Relaxed structures: NbWS4

One point defect at a time was put into NbWS4: W-on-Nb antisite; S-on-W antisite. The perfect cell has 24 atoms. Its lattice was held, and the atoms relaxed.

NbWS4 (Pmma), relaxed in PBE+D3(BJ) (VASP):
{"group": "Pmma", "cell": {"a": 11.956, "b": 3.23, "c": 5.608}, "sites": [["Nb", "2e", 0.25, 0, 0.8285], ["S", "4i", 0.1208, 0, 0.1709], ["S", "4j", 0.1181, 0.5, 0.6613], ["W", "2f", 0.25, 0.5, 0.3364]]}

A neutral W-on-Nb antisite in NbWS4 (Pmma), 24-atom cell, relaxed in PBE+D3(BJ) (VASP):
{"group": "Amm2", "cell": {"a": 11.956, "b": 6.459, "c": 11.216}, "sites": [["Nb", "2a", 0, 0, 0.4167], ["Nb", "2b", 0.5, 0, 0.0855], ["Nb", "2b", 0.5, 0, 0.5854], ["S", "4c", 0.1281, 0, 0.0831], ["S", "4c", 0.13, 0, 0.5858], ["S", "4c", 0.3707, 0, 0.9143], ["S", "4c", 0.3707, 0, 0.4143], ["S", "8f", 0.13, 0.2461, 0.8318], ["S", "8f", 0.3681, 0.25, 0.6692], ["W", "2a", 0, 0, 0.9156], ["W", "4d", 0, 0.2485, 0.667], ["W", "4e", 0.5, 0.2499, 0.3317]]}

A neutral S-on-W antisite in NbWS4 (Pmma), 24-atom cell, relaxed in PBE+D3(BJ) (VASP):
{"group": "Amm2", "cell": {"a": 11.956, "b": 6.459, "c": 11.216}, "sites": [["Nb", "4d", 0, 0.2497, 0.1657], ["Nb", "4e", 0.5, 0.2398, 0.3293], ["S", "2b", 0.5, 0, 0.6486], ["S", "4c", 0.1314, 0, 0.5812], ["S", "4c", 0.1321, 0, 0.0817], ["S", "4c", 0.3622, 0, 0.4007], ["S", "4c", 0.3696, 0, 0.9185], ["S", "8f", 0.1293, 0.2495, 0.8366], ["S", "8f", 0.369, 0.2429, 0.1576], ["W", "2a", 0, 0, 0.4184], ["W", "2a", 0, 0, 0.9193], ["W", "2b", 0.5, 0, 0.083]]}
